Relaxed structures: Zn2SnGeN4

In Zn2SnGeN4, one N atom in 16 (site 1 of 3) was replaced by P or S. All runs used one cell of 32 atoms, in which the atoms and the lattice relaxed.

Zn2SnGeN4 (Pmn21), relaxed in r2SCAN+D3(BJ)-ATM:
{"group": "Pmn2_1", "cell": {"a": 6.473, "b": 5.687, "c": 5.323}, "sites": [["Ge", "2a", 0, 0.6721, 0.9986], ["N", "2a", 0, 0.3607, 0.1116], ["N", "2a", 0, 0.6742, 0.6495], ["N", "4b", 0.2339, 0.8287, 0.1172], ["Sn", "2a", 0, 0.3408, 0.4999], ["Zn", "4b", 0.2491, 0.166, 0.0001]]}

Zn2SnGeN4 (Pmn21), relaxed in B3LYP:
{"group": "Pmn2_1", "cell": {"a": 6.552, "b": 5.771, "c": 5.391}, "sites": [["Ge", "2a", 0, 0.6709, 0.9986], ["N", "2a", 0, 0.3622, 0.1138], ["N", "2a", 0, 0.6718, 0.6507], ["N", "4b", 0.2342, 0.8263, 0.115], ["Sn", "2a", 0, 0.342, 0.4998], ["Zn", "4b", 0.2493, 0.1658, 0.0007]]}

P substituting for N (site 1 of 3) in Zn2SnGeN4 (Pmn21), 1 in 16, relaxed in r2SCAN:
32
Lattice="0 5.7756 -5.3885 0 -5.7976 -5.4119 -6.5367 -0.011 -5.4002" pbc="T T T"
Zn -4.861 0.901 -13.521
N -4.757 -1.013 -12.794
Zn -1.855 -0.833 -10.902
Sn -3.311 1.987 -10.811
Zn -4.904 -1.027 -10.742
N -4.949 -4.765 -10.178
N -4.99 0.906 -10.178
N -1.587 1.022 -10.166
N -3.284 -1.922 -9.981
Ge -3.252 -1.921 -8.118
Zn -1.676 0.912 -8.121
Zn -4.91 0.963 -8.106
Ge -3.284 3.866 -8.107
Sn 0 -1.974 -7.888
N -3.266 -3.703 -7.505
N -4.775 -0.998 -7.54
N -3.271 2.083 -7.494
N -1.762 4.789 -7.528
N -1.779 -1.002 -7.394
N 0 1.785 -7.361
Zn -4.682 -0.822 -5.502
Ge 0 1.696 -5.485
Ge 0 -3.925 -5.368
Sn -3.225 1.998 -5.411
Zn -1.632 -1.016 -5.341
P 0 3.835 -4.872
N 0 -2.136 -4.764
N -1.547 0.917 -4.777
N -3.252 -1.911 -4.581
Sn 0 -2.01 -2.666
Zn -1.626 0.974 -2.706
N 0 1.861 -1.824

P substituting for N (site 1 of 3) in Zn2SnGeN4 (Pmn21), 1 in 16, relaxed in PBEsol:
32
Lattice="0 5.7599 -5.383 0 -5.7798 -5.4043 -6.5302 -0.01 -5.3936" pbc="T T T"
Zn -4.857 0.903 -13.507
N -4.755 -0.997 -12.772
Zn -1.861 -0.827 -10.891
Sn -3.311 1.979 -10.799
Zn -4.902 -1.027 -10.732
N -4.942 -4.758 -10.156
N -4.984 0.894 -10.155
N -1.588 1.012 -10.146
N -3.281 -1.908 -9.975
Ge -3.247 -1.912 -8.108
Zn -1.674 0.913 -8.113
Zn -4.905 0.965 -8.098
Ge -3.283 3.858 -8.097
Sn 0 -1.965 -7.885
N -3.263 -3.701 -7.502
N -4.769 -0.982 -7.523
N -3.267 2.069 -7.491
N -1.761 4.788 -7.512
N -1.775 -0.987 -7.379
N 0 1.774 -7.358
Zn -4.67 -0.817 -5.498
Ge 0 1.689 -5.475
Ge 0 -3.914 -5.36
Sn -3.219 1.989 -5.406
Zn -1.628 -1.017 -5.338
P 0 3.835 -4.879
N 0 -2.121 -4.758
N -1.547 0.904 -4.761
N -3.249 -1.898 -4.581
Sn 0 -2.001 -2.656
Zn -1.625 0.975 -2.705
N 0 1.848 -1.829

P substituting for N (site 1 of 3) in Zn2SnGeN4 (Pmn21), 1 in 16, relaxed in r2SCAN+D3(BJ)-ATM:
32
Lattice="0 5.7606 -5.3751 0 -5.7823 -5.3982 -6.5213 -0.0108 -5.3867" pbc="T T T"
Zn -4.848 0.898 -13.488
N -4.746 -1.009 -12.76
Zn -1.852 -0.829 -10.876
Sn -3.304 1.981 -10.784
Zn -4.894 -1.024 -10.714
N -4.937 -4.753 -10.151
N -4.978 0.902 -10.15
N -1.584 1.018 -10.139
N -3.276 -1.916 -9.957
Ge -3.244 -1.915 -8.098
Zn -1.673 0.909 -8.101
Zn -4.899 0.961 -8.086
Ge -3.277 3.856 -8.087
Sn 0 -1.967 -7.868
N -3.258 -3.694 -7.488
N -4.764 -0.994 -7.521
N -3.263 2.077 -7.476
N -1.757 4.778 -7.509
N -1.775 -0.998 -7.374
N 0 1.779 -7.344
Zn -4.669 -0.818 -5.49
Ge 0 1.691 -5.47
Ge 0 -3.916 -5.354
Sn -3.217 1.992 -5.398
Zn -1.627 -1.013 -5.328
P 0 3.827 -4.861
N 0 -2.13 -4.752
N -1.543 0.913 -4.764
N -3.245 -1.905 -4.57
Sn 0 -2.004 -2.658
Zn -1.623 0.971 -2.7
N 0 1.855 -1.82

P substituting for N (site 1 of 3) in Zn2SnGeN4 (Pmn21), 1 in 16, relaxed in B3LYP:
32
Lattice="0 5.8461 -5.45 0 -5.8682 -5.4736 -6.6054 -0.0111 -5.4618" pbc="T T T"
Zn -4.917 0.915 -13.672
N -4.811 -1.039 -12.952
Zn -1.865 -0.847 -11.019
Zn -4.949 -1.035 -10.866
Sn -3.34 2.015 -10.933
N -5.003 -4.815 -10.304
N -5.041 0.931 -10.307
N -1.603 1.042 -10.292
N -3.319 -1.958 -10.089
Ge -3.289 -1.95 -8.21
Zn -1.689 0.926 -8.21
Zn -4.962 0.971 -8.196
Ge -3.317 3.907 -8.198
Sn 0 -2.003 -7.982
N -3.3 -3.74 -7.578
N -4.828 -1.024 -7.63
N -3.305 2.117 -7.567
N -1.777 4.833 -7.618
N -1.794 -1.028 -7.491
N 0 1.825 -7.438
Zn -4.74 -0.836 -5.557
Ge 0 1.725 -5.549
Sn -3.265 2.026 -5.471
Ge 0 -3.964 -5.432
Zn -1.657 -1.024 -5.404
P 0 3.87 -4.913
N 0 -2.167 -4.812
N -1.565 0.942 -4.846
N -3.287 -1.947 -4.627
Sn 0 -2.038 -2.707
Zn -1.644 0.982 -2.734
N 0 1.899 -1.839

P substituting for N (site 1 of 3) in Zn2SnGeN4 (Pmn21), 1 in 16, relaxed in HSE06:
32
Lattice="0 5.7891 -5.3835 0 -5.812 -5.4079 -6.5312 -0.0115 -5.3957" pbc="T T T"
Zn -4.857 0.901 -13.508
N -4.758 -1.028 -12.791
Zn -1.856 -0.831 -10.895
Sn -3.309 1.997 -10.8
Zn -4.899 -1.03 -10.728
N -4.942 -4.768 -10.179
N -4.981 0.917 -10.18
N -1.589 1.032 -10.167
N -3.279 -1.939 -9.97
Ge -3.25 -1.931 -8.111
Zn -1.674 0.913 -8.113
Zn -4.906 0.964 -8.098
Ge -3.282 3.869 -8.098
Sn 0 -1.984 -7.879
N -3.264 -3.706 -7.49
N -4.776 -1.012 -7.542
N -3.267 2.095 -7.477
N -1.755 4.788 -7.53
N -1.774 -1.016 -7.395
N 0 1.802 -7.352
Zn -4.675 -0.82 -5.499
Ge 0 1.701 -5.482
Ge 0 -3.93 -5.362
Sn -3.223 2.008 -5.405
Zn -1.633 -1.018 -5.332
P 0 3.835 -4.86
N 0 -2.148 -4.75
N -1.55 0.928 -4.785
N -3.253 -1.928 -4.574
Sn 0 -2.02 -2.662
Zn -1.625 0.975 -2.702
N 0 1.878 -1.818

S substituting for N (site 1 of 3) in Zn2SnGeN4 (Pmn21), 1 in 16, relaxed in r2SCAN:
32
Lattice="0 5.7735 -5.3961 0 -5.7936 -5.4175 -6.5827 -0.0101 -5.4068" pbc="T T T"
Zn -4.89 0.923 -13.539
N -4.771 -0.992 -12.831
Zn -1.893 -0.82 -10.926
Zn -4.917 -1.019 -10.759
Sn -3.315 1.976 -10.832
N -5.007 -4.775 -10.188
N -5.027 0.927 -10.182
N -1.576 1.008 -10.177
N -3.288 -1.918 -9.998
Ge -3.284 -1.916 -8.127
Zn -1.693 0.933 -8.133
Zn -4.94 0.962 -8.113
Ge -3.299 3.867 -8.117
Sn 0 -1.94 -7.777
N -3.284 -3.699 -7.524
N -4.808 -1.002 -7.526
N -3.299 2.084 -7.513
N -1.774 4.782 -7.516
N -1.812 -0.982 -7.424
N 0 1.794 -7.358
Zn -4.69 -0.81 -5.519
Ge 0 1.611 -5.518
Ge 0 -3.933 -5.388
Zn -1.665 -1.009 -5.352
Sn -3.268 1.986 -5.425
N 0 -2.125 -4.821
N -1.555 0.937 -4.775
S 0 3.787 -4.823
N -3.295 -1.908 -4.591
Sn 0 -1.993 -2.699
Zn -1.643 0.972 -2.706
N 0 1.849 -1.848

S substituting for N (site 1 of 3) in Zn2SnGeN4 (Pmn21), 1 in 16, relaxed in PBEsol:
32
Lattice="0 5.7555 -5.3886 0 -5.7728 -5.4071 -6.5782 -0.0086 -5.3978" pbc="T T T"
Zn -4.887 0.927 -13.519
N -4.769 -0.976 -12.803
Zn -1.892 -0.817 -10.907
Sn -3.315 1.966 -10.815
Zn -4.916 -1.017 -10.744
N -5.002 -4.764 -10.162
N -5.022 0.916 -10.154
N -1.576 1 -10.153
N -3.286 -1.902 -9.988
Ge -3.28 -1.906 -8.113
Zn -1.691 0.936 -8.121
Zn -4.937 0.965 -8.101
Ge -3.298 3.858 -8.104
Sn 0 -1.93 -7.772
N -3.282 -3.696 -7.516
N -4.805 -0.986 -7.507
N -3.297 2.069 -7.507
N -1.773 4.778 -7.498
N -1.809 -0.967 -7.406
N 0 1.782 -7.354
Zn -4.686 -0.808 -5.51
Ge 0 1.605 -5.507
Ge 0 -3.919 -5.376
Sn -3.264 1.975 -5.417
Zn -1.662 -1.008 -5.346
N 0 -2.105 -4.811
N -1.556 0.925 -4.757
S 0 3.785 -4.827
N -3.292 -1.893 -4.59
Sn 0 -1.981 -2.687
Zn -1.641 0.973 -2.703
N 0 1.835 -1.852

S substituting for N (site 1 of 3) in Zn2SnGeN4 (Pmn21), 1 in 16, relaxed in r2SCAN+D3(BJ)-ATM:
32
Lattice="0 5.758 -5.3828 0 -5.7776 -5.4037 -6.5675 -0.0098 -5.3932" pbc="T T T"
Zn -4.878 0.921 -13.506
N -4.759 -0.987 -12.798
Zn -1.889 -0.817 -10.899
Sn -3.308 1.969 -10.805
Zn -4.906 -1.015 -10.732
N -4.995 -4.762 -10.161
N -5.015 0.924 -10.154
N -1.572 1.005 -10.15
N -3.28 -1.912 -9.973
Ge -3.276 -1.91 -8.107
Zn -1.689 0.931 -8.112
Zn -4.928 0.959 -8.093
Ge -3.291 3.858 -8.096
Sn 0 -1.933 -7.757
N -3.276 -3.69 -7.505
N -4.798 -0.998 -7.507
N -3.292 2.078 -7.495
N -1.77 4.77 -7.497
N -1.809 -0.977 -7.404
N 0 1.788 -7.34
Zn -4.679 -0.807 -5.506
Ge 0 1.607 -5.504
Ge 0 -3.924 -5.374
Sn -3.26 1.979 -5.411
Zn -1.661 -1.005 -5.338
N 0 -2.118 -4.811
N -1.552 0.934 -4.761
S 0 3.778 -4.811
N -3.287 -1.902 -4.58
Sn 0 -1.987 -2.692
Zn -1.639 0.969 -2.699
N 0 1.842 -1.845

S substituting for N (site 1 of 3) in Zn2SnGeN4 (Pmn21), 1 in 16, relaxed in HSE06:
32
Lattice="0 5.7884 -5.3915 0 -5.808 -5.4122 -6.5795 -0.0098 -5.4018" pbc="T T T"
Zn -4.888 0.925 -13.525
N -4.775 -1.006 -12.827
Zn -1.893 -0.82 -10.916
Sn -3.313 1.986 -10.82
Zn -4.915 -1.02 -10.744
N -5.001 -4.778 -10.189
N -5.021 0.941 -10.184
N -1.579 1.02 -10.178
N -3.284 -1.934 -9.987
Ge -3.282 -1.925 -8.119
Zn -1.692 0.935 -8.124
Zn -4.937 0.965 -8.103
Ge -3.298 3.873 -8.109
Sn 0 -1.95 -7.769
N -3.283 -3.7 -7.505
N -4.812 -1.016 -7.529
N -3.297 2.099 -7.495
N -1.768 4.783 -7.519
N -1.805 -0.997 -7.425
N 0 1.814 -7.349
Zn -4.687 -0.81 -5.515
Ge 0 1.62 -5.515
Ge 0 -3.937 -5.38
Sn -3.266 1.996 -5.419
Zn -1.664 -1.01 -5.342
N 0 -2.138 -4.802
N -1.558 0.951 -4.782
S 0 3.787 -4.811
N -3.295 -1.924 -4.585
Sn 0 -2.003 -2.692
Zn -1.642 0.975 -2.702
N 0 1.869 -1.841
